Relaxed structures: MnPd14Au

In MnPd14Au, one Pd atom in 28 (site 3 of 5) was replaced by Ni, Cu or Cd. All runs used one cell of 32 atoms, in which the atoms and the lattice relaxed.

MnPd14Au (P4/mmm), spin-polarized, relaxed in PBEsol:
{"group": "P4/mmm", "cell": {"a": 5.491, "c": 7.781}, "sites": [["Au", "1c", 0.5, 0.5, 0], ["Mn", "1a", 0, 0, 0], ["Pd", "1b", 0, 0, 0.5], ["Pd", "1d", 0.5, 0.5, 0.5], ["Pd", "2e", 0, 0.5, 0.5], ["Pd", "2f", 0, 0.5, 0], ["Pd", "8r", 0.2473, 0.2473, 0.2492]]}

MnPd14Au (P4/mmm), spin-polarized, relaxed in r2SCAN (doubtful):
{"group": "P4/mmm", "cell": {"a": 5.546, "c": 7.856}, "sites": [["Au", "1c", 0.5, 0.5, 0], ["Mn", "1a", 0, 0, 0], ["Pd", "1b", 0, 0, 0.5], ["Pd", "1d", 0.5, 0.5, 0.5], ["Pd", "2e", 0, 0.5, 0.5], ["Pd", "2f", 0, 0.5, 0], ["Pd", "8r", 0.2475, 0.2475, 0.2497]]}

MnPd14Au (P4/mmm), spin-polarized, relaxed in HSE06 (doubtful):
{"group": "P4/mmm", "cell": {"a": 5.546, "c": 7.891}, "sites": [["Au", "1c", 0.5, 0.5, 0], ["Mn", "1a", 0, 0, 0], ["Pd", "1b", 0, 0, 0.5], ["Pd", "1d", 0.5, 0.5, 0.5], ["Pd", "2e", 0, 0.5, 0.5], ["Pd", "2f", 0, 0.5, 0], ["Pd", "8r", 0.2478, 0.2478, 0.2495]]}

MnPd14Au (P4/mmm), spin-polarized, relaxed in HSE12s (doubtful):
{"group": "P4/mmm", "cell": {"a": 5.556, "c": 7.891}, "sites": [["Au", "1c", 0.5, 0.5, 0], ["Mn", "1a", 0, 0, 0], ["Pd", "1b", 0, 0, 0.5], ["Pd", "1d", 0.5, 0.5, 0.5], ["Pd", "2e", 0, 0.5, 0.5], ["Pd", "2f", 0, 0.5, 0], ["Pd", "8r", 0.2476, 0.2476, 0.2498]]}

Ni substituting for Pd (site 3 of 5) in MnPd14Au (P4/mmm), 1 in 28, spin-polarized, relaxed in PBEsol:
{"group": "Fmmm", "cell": {"a": 10.956, "b": 10.977, "c": 15.494}, "sites": [["Au", "8c", 0, 0.25, 0.25], ["Mn", "8d", 0.25, 0, 0.25], ["Ni", "4b", 0, 0, 0.5], ["Pd", "4a", 0, 0, 0], ["Pd", "8e", 0.25, 0.25, 0], ["Pd", "8f", 0.25, 0.25, 0.25], ["Pd", "8g", 0.2462, 0, 0.5], ["Pd", "8h", 0, 0.247, 0.5], ["Pd", "8i", 0, 0, 0.2489], ["Pd", "32p", 0.1244, 0.1222, 0.3759], ["Pd", "32p", 0.1271, 0.124, 0.1246]]}

Ni substituting for Pd (site 3 of 5) in MnPd14Au (P4/mmm), 1 in 28, spin-polarized, relaxed in r2SCAN (doubtful):
{"group": "Fmmm", "cell": {"a": 11.051, "b": 11.08, "c": 15.69}, "sites": [["Au", "8c", 0, 0.25, 0.25], ["Mn", "8d", 0.25, 0, 0.25], ["Ni", "4b", 0, 0, 0.5], ["Pd", "4a", 0, 0, 0], ["Pd", "8e", 0.25, 0.25, 0], ["Pd", "8f", 0.25, 0.25, 0.25], ["Pd", "8g", 0.2439, 0, 0.5], ["Pd", "8h", 0, 0.2471, 0.5], ["Pd", "8i", 0, 0, 0.249], ["Pd", "32p", 0.1244, 0.1226, 0.3759], ["Pd", "32p", 0.1271, 0.124, 0.1242]]}

Ni substituting for Pd (site 3 of 5) in MnPd14Au (P4/mmm), 1 in 28, spin-polarized, relaxed in HSE12s (doubtful):
{"group": "Fmmm", "cell": {"a": 11.102, "b": 11.148, "c": 15.694}, "sites": [["Au", "8c", 0, 0.25, 0.25], ["Mn", "8d", 0.25, 0, 0.25], ["Ni", "4b", 0, 0, 0.5], ["Pd", "4a", 0, 0, 0], ["Pd", "8e", 0.25, 0.25, 0], ["Pd", "8f", 0.25, 0.25, 0.25], ["Pd", "8g", 0.2452, 0, 0.5], ["Pd", "8h", 0, 0.2477, 0.5], ["Pd", "8i", 0, 0, 0.2492], ["Pd", "32p", 0.1246, 0.1245, 0.3763], ["Pd", "32p", 0.1273, 0.1245, 0.1239]]}

Cu substituting for Pd (site 3 of 5) in MnPd14Au (P4/mmm), 1 in 28, spin-polarized, relaxed in PBEsol:
{"group": "Fmmm", "cell": {"a": 10.966, "b": 10.981, "c": 15.499}, "sites": [["Au", "8c", 0, 0.25, 0.25], ["Cu", "4b", 0, 0, 0.5], ["Mn", "8d", 0.25, 0, 0.25], ["Pd", "4a", 0, 0, 0], ["Pd", "8e", 0.25, 0.25, 0], ["Pd", "8f", 0.25, 0.25, 0.25], ["Pd", "8g", 0.247, 0, 0.5], ["Pd", "8h", 0, 0.2477, 0.5], ["Pd", "8i", 0, 0, 0.2489], ["Pd", "32p", 0.1247, 0.1224, 0.3756], ["Pd", "32p", 0.1271, 0.1241, 0.1247]]}

Cu substituting for Pd (site 3 of 5) in MnPd14Au (P4/mmm), 1 in 28, spin-polarized, relaxed in r2SCAN (doubtful):
{"group": "Fmmm", "cell": {"a": 11.065, "b": 11.076, "c": 15.678}, "sites": [["Au", "8c", 0, 0.25, 0.25], ["Cu", "4b", 0, 0, 0.5], ["Mn", "8d", 0.25, 0, 0.25], ["Pd", "4a", 0, 0, 0], ["Pd", "8e", 0.25, 0.25, 0], ["Pd", "8f", 0.25, 0.25, 0.25], ["Pd", "8g", 0.2471, 0, 0.5], ["Pd", "8h", 0, 0.2478, 0.5], ["Pd", "8i", 0, 0, 0.2494], ["Pd", "32p", 0.1245, 0.1226, 0.3761], ["Pd", "32p", 0.127, 0.1241, 0.1247]]}

Cu substituting for Pd (site 3 of 5) in MnPd14Au (P4/mmm), 1 in 28, spin-polarized, relaxed in HSE06 (doubtful):
{"group": "Fmmm", "cell": {"a": 11.07, "b": 11.085, "c": 15.751}, "sites": [["Au", "8c", 0, 0.25, 0.25], ["Cu", "4b", 0, 0, 0.5], ["Mn", "8d", 0.25, 0, 0.25], ["Pd", "4a", 0, 0, 0], ["Pd", "8e", 0.25, 0.25, 0], ["Pd", "8f", 0.25, 0.25, 0.25], ["Pd", "8g", 0.2487, 0, 0.5], ["Pd", "8h", 0, 0.2491, 0.5], ["Pd", "8i", 0, 0, 0.2488], ["Pd", "32p", 0.1243, 0.1228, 0.3758], ["Pd", "32p", 0.1273, 0.1248, 0.1249]]}

Cu substituting for Pd (site 3 of 5) in MnPd14Au (P4/mmm), 1 in 28, spin-polarized, relaxed in HSE12s (doubtful):
{"group": "Fmmm", "cell": {"a": 11.082, "b": 11.126, "c": 15.722}, "sites": [["Au", "8c", 0, 0.25, 0.25], ["Cu", "4b", 0, 0, 0.5], ["Mn", "8d", 0.25, 0, 0.25], ["Pd", "4a", 0, 0, 0], ["Pd", "8e", 0.25, 0.25, 0], ["Pd", "8f", 0.25, 0.25, 0.25], ["Pd", "8g", 0.2497, 0, 0], ["Pd", "8h", 0, 0.2491, 0.5], ["Pd", "8i", 0, 0, 0.2495], ["Pd", "32p", 0.1249, 0.1238, 0.3766], ["Pd", "32p", 0.1275, 0.1252, 0.1247]]}

Cd substituting for Pd (site 3 of 5) in MnPd14Au (P4/mmm), 1 in 28, spin-polarized, relaxed in PBEsol:
{"group": "Fmmm", "cell": {"a": 11.028, "b": 11.032, "c": 15.542}, "sites": [["Au", "8c", 0, 0.25, 0.25], ["Cd", "4b", 0, 0, 0.5], ["Mn", "8d", 0.25, 0, 0.25], ["Pd", "4a", 0, 0, 0], ["Pd", "8e", 0.25, 0.25, 0], ["Pd", "8f", 0.25, 0.25, 0.25], ["Pd", "8g", 0.2486, 0, 0], ["Pd", "8h", 0, 0.2483, 0], ["Pd", "8i", 0, 0, 0.25], ["Pd", "32p", 0.1263, 0.1236, 0.1253], ["Pd", "32p", 0.1273, 0.1245, 0.3738]]}

Cd substituting for Pd (site 3 of 5) in MnPd14Au (P4/mmm), 1 in 28, spin-polarized, relaxed in r2SCAN (doubtful):
{"group": "Fmmm", "cell": {"a": 11.123, "b": 11.124, "c": 15.74}, "sites": [["Au", "8c", 0, 0.25, 0.25], ["Cd", "4b", 0, 0, 0.5], ["Mn", "8d", 0.25, 0, 0.25], ["Pd", "4a", 0, 0, 0], ["Pd", "8e", 0.25, 0.25, 0], ["Pd", "8f", 0.25, 0.25, 0.25], ["Pd", "8g", 0.2483, 0, 0], ["Pd", "8h", 0, 0.2481, 0], ["Pd", "8i", 0, 0, 0.2505], ["Pd", "32p", 0.1262, 0.1236, 0.1254], ["Pd", "32p", 0.1273, 0.1248, 0.3743]]}

Cd substituting for Pd (site 3 of 5) in MnPd14Au (P4/mmm), 1 in 28, spin-polarized, relaxed in HSE06 (doubtful):
{"group": "Fmmm", "cell": {"a": 11.098, "b": 11.145, "c": 15.835}, "sites": [["Au", "8c", 0, 0.25, 0.25], ["Cd", "4b", 0, 0, 0.5], ["Mn", "8d", 0.25, 0, 0.25], ["Pd", "4a", 0, 0, 0], ["Pd", "8e", 0.25, 0.25, 0], ["Pd", "8f", 0.25, 0.25, 0.25], ["Pd", "8g", 0.2476, 0, 0], ["Pd", "8h", 0, 0.2464, 0], ["Pd", "8i", 0, 0, 0.2498], ["Pd", "32p", 0.1265, 0.1241, 0.1257], ["Pd", "32p", 0.1271, 0.1244, 0.3743]]}

Cd substituting for Pd (site 3 of 5) in MnPd14Au (P4/mmm), 1 in 28, spin-polarized, relaxed in HSE12s (doubtful):
{"group": "Fmmm", "cell": {"a": 11.12, "b": 11.137, "c": 15.851}, "sites": [["Au", "8c", 0, 0.25, 0.25], ["Cd", "4b", 0, 0, 0.5], ["Mn", "8d", 0.25, 0, 0.25], ["Pd", "4a", 0, 0, 0], ["Pd", "8e", 0.25, 0.25, 0], ["Pd", "8f", 0.25, 0.25, 0.25], ["Pd", "8g", 0.246, 0, 0], ["Pd", "8h", 0, 0.2475, 0], ["Pd", "8i", 0, 0, 0.2505], ["Pd", "32p", 0.1263, 0.1242, 0.1257], ["Pd", "32p", 0.1267, 0.1255, 0.3747]]}
